Cubic Ta3NbFe4Co4Ga4 from first principles

This crystal was modelled from NbFeCoGa (F-43m) by replacing 75% of the Nb by Ta in an ordered pattern.

How was it computed?
The geometry is from PBEsol (VASP, 450 eV cutoff) under symmetry constraints.

Computing times, on virtual CPUs of a shared Intel Xeon server
Method | k-points | One run
PBEsol (VASP) | 6×6×6 | not given
PBEsol+DMFT (w2dynamics) | 8×8×8 | 16 min on 16 CPUs
One run is the wall time to compute the 16-atom cell from scratch, at fixed geometry with those k-points, plus any analysis of its bands, orbitals and charges, which differs between methods. DMFT's k-points and times are for primitive cells, which can have fewer atoms, and one run covers its bands and all the iterations of its loop.

The density of states is a broadened average over interpolated bands, and can be 20% or more from the value at the Fermi level itself. Bulk Ta3NbFe4Co4Ga4 was computed with parallel spins. At its relaxed geometry under PBEsol, the lower of two antiparallel starts ends within 15 meV per magnetic atom, so the true order is left open.

Where are the atoms?
data_Ta3NbFe4Co4Ga4
_symmetry_space_group_name_H-M 'P-43m'
_symmetry_Int_Tables_number 215
_cell_length_a 5.86
_cell_length_b 5.86
_cell_length_c 5.86
_cell_angle_alpha 90
_cell_angle_beta 90
_cell_angle_gamma 90
loop_
_atom_site_label
_atom_site_fract_x
_atom_site_fract_y
_atom_site_fract_z
Fe1 0.2501 0.2501 0.2501
Co1 0.2496 0.2496 0.7504
Ga1 0 0.5 0.5
Ga2 0 0 0
Ta1 0 0 0.5
Nb1 0.5 0.5 0.5

What does the calculation predict?
Method | Formation energy (eV/atom) | Spin moment per atom (μB) | Volume per atom (Å³) | Density of states within 0.4 eV of E_F (states/eV per atom)
PBEsol | −0.355 | 0.25 | 12.58 | 0.62

It has no band gap in PBEsol, and the states at the Fermi level are mainly Fe d and Co d. Dynamical mean-field theory (PBEsol+DMFT in w2dynamics; U = 7.3 eV and J = 0.88 eV on Co d; U = 6.6 eV and J = 0.82 eV on Fe d; U = 3 eV and J = 0.48 eV on Nb d) describes the paramagnet at 600 K. Such results depend on U and J. The paramagnet is a Fermi liquid. It has a mass enhancement of 1.8 and no large unscreened d moment.